Magnetic moments of RbK2Mn2F7 (I4/mmm)

The starting structure is Materials Project mp-558227.

Method
VASP relaxed the atoms and the lattice in PBE+U, with PBE PAW potentials (F, K_sv, Mn_pv, Rb_sv), a 520 eV cutoff, Gaussian smearing of 0.05 eV, U = 3.9 eV on Mn d and 4×4×4 k-points along the computed cell's own vectors. r2SCAN was run once at that geometry, with no U, from the same starting spins. The spins are collinear and spin–orbit coupling is left out, so no moment has an orbital part. An atom's moment is the part within a sphere round it, so the atoms' moments needn't add up to the cell's. In a test, such moments on V to Ni lay typically 0.2 to 0.4 μB from measured ordered moments. In a test, a search of spin orders like the one below ended with antiparallel spins for three in four known antiferromagnets, and with parallel ones for seven in eight ferromagnets.

Computing times, on virtual CPUs of a shared Intel Xeon server
Method | k-points | Work | Runs | Total CPU time
PBE+U (VASP) | 4×4×4 | 1 cell of 24 atoms, relaxed | 8 | 5 h
r2SCAN (VASP) | 4×4×4 | 1 cell of 24 atoms, fixed geometry | 1 | 2.7 h
A total includes any relaxation, mostly from another method's geometry, and further runs for band edges, spin states, other properties or references, whose cells and meshes can differ.

The PBE+U formation energy is against the pure elements, each relaxed by the same method but with no U on Mn. It includes the fitted corrections of Wang et al. (2021) that the Materials Project uses: −0.462 eV for each F and −1.668 eV for each Mn. In a test on known compounds, such values lay typically 0.05 eV per atom from measured enthalpies, and over 0.18 in one case of ten. It doesn't show whether the crystal is stable against other compounds.

Results
Property | Method and value
Net spin moment of the 24-atom cell | PBE+U gives 0.00 μB, r2SCAN gives 0.00 μB
Formation energy | PBE+U gives −3.021 eV/atom
Volume | PBE+U gives 16.77 Å³ per atom

In PBE+U the state given has antiparallel spins that cancel, and a gap at the computed k-points. Its spins started with sizes of 5 μB on Mn. The cell was doubled to hold this order. The crystal was first relaxed from a start with parallel spins, and two other patterns of signs were then tried at that geometry. The lower lay 17 meV per atom of Mn below the first state, so it was relaxed in its turn and is the one given. The first had parallel spins, with a net moment of 20.00 μB for this cell. An order that wasn't tried may lie lower. The relaxation kept the symmetry of the atoms and their starting spins. Any distortions of under 0.02 Å were then averaged out.

Structure
The crystal is tetragonal (I4/mmm). Its 24-atom cell in JSON:
{"lattice_angstrom": [[4.2789, 4.2789, 0.0], [-4.2789, 4.2789, 0.0], [-2.1394, 2.1394, 10.9941]], "species": ["F", "F", "F", "F", "F", "F", "F", "F", "F", "F", "F", "F", "F", "F", "K", "K", "K", "K", "Mn", "Mn", "Mn", "Mn", "Rb", "Rb"], "fractional": [[0.75, 0.8486, 0.8028], [0.25, 0.8486, 0.8028], [0.5, 0.3048, 0.3904], [0.5, 0.6952, 0.6096], [0.0, 0.0, 0.0], [0.75, 0.1514, 0.1972], [0.25, 0.1514, 0.1972], [0.25, 0.3486, 0.8028], [0.75, 0.3486, 0.8028], [0.0, 0.8048, 0.3904], [0.0, 0.1952, 0.6096], [0.5, 0.5, 0.0], [0.25, 0.6514, 0.1972], [0.75, 0.6514, 0.1972], [0.5, 0.1863, 0.6274], [0.5, 0.8137, 0.3726], [0.0, 0.6863, 0.6274], [0.0, 0.3137, 0.3726], [0.5, 0.599, 0.802], [0.5, 0.401, 0.198], [0.0, 0.099, 0.802], [0.0, 0.901, 0.198], [0.5, 0.0, 0.0], [0.0, 0.5, 0.0]]}

Spin moments in μB, in the same order of atoms:
PBE+U: 0.00 0.00 −0.02 0.02 0.00 0.00 0.00 0.00 0.00 0.02 −0.02 0.00 0.00 0.00 0.00 0.00 0.00 0.00 4.66 −4.66 −4.66 4.66 0.00 0.00
r2SCAN: 0.00 0.00 −0.03 0.03 0.00 0.00 0.00 0.00 0.00 0.03 −0.03 0.00 0.00 0.00 0.00 0.00 0.00 0.00 4.59 −4.59 −4.59 4.59 0.00 0.00